Computed properties of Sr3SnHfTiO9 (Amm2)

This crystal was derived from Pb3ZrTi2O9 (Cmmm; itself made from PbTiO3 by substitution) by replacing Zr by Sn, then replacing Pb by Sr, then replacing 50% of the Ti by Hf in an ordered pattern.

The geometry is from PBEsol (VASP, 520 eV cutoff) under symmetry constraints. Single-point runs followed with r2SCAN (VASP). Values from the machine-learned potential MACE-MPA-0+D3(BJ) follow a separate relaxation.

Computing times, on virtual CPUs of a shared server
Method | k-points | One run
PBEsol (VASP) | 5×5×7 | 3 min on 4 CPUs
r2SCAN (VASP) | 5×5×7 | 6.9 min on 4 CPUs
MACE-MPA-0+D3(BJ) | n/a | 1.2 s on 1 CPU
One run is the wall time to compute the 15-atom cell from scratch, at fixed geometry with those k-points, plus any analysis of its bands, orbitals and charges, which differs between methods.

A machine-learned potential finds that this structure, once disturbed, distorts and gains at least 9 meV per atom.

The crystal is orthorhombic (Amm2). Its primitive cell in extended XYZ format, in Å:
15
Lattice="7.2018 5.389 0 -8.9948 -0.0061 0 0 0 4.0317" pbc="T T T"
O -4.469 0.069 2.016
O -5.328 2.648 2.016
O 1.979 3.649 0
O 0.908 1.792 2.016
O 0.008 4.494 2.016
O 7.073 5.346 0
O -2.719 3.525 2.016
O -1.855 0.931 2.016
O -3.601 1.791 0
Hf 1.812 3.594 2.016
Ti -3.609 1.788 2.016
Sn 7.179 5.381 2.016
Sr 4.509 4.492 0
Sr -6.155 0.94 0
Sr -1.08 2.63 0

At 0 K, MACE-MPA-0+D3(BJ) finds it unstable, with imaginary vibration at the zone centre (down to 174i cm⁻¹).

Property | PBEsol | MACE-MPA-0+D3(BJ) | r2SCAN
Band gap (eV) | 2.84 | n/a | 3.26
Formation energy (eV/atom) | −3.023 | −3.155 | n/a
Volume per atom (Å³) | 13.02 | 13.17 | n/a
Harmonic-mean hole mass (m_e) | 1.25 | n/a | 1.29

In PBEsol the gap is indirect; the valence edge is mainly O p; the conduction edge is mainly Ti d.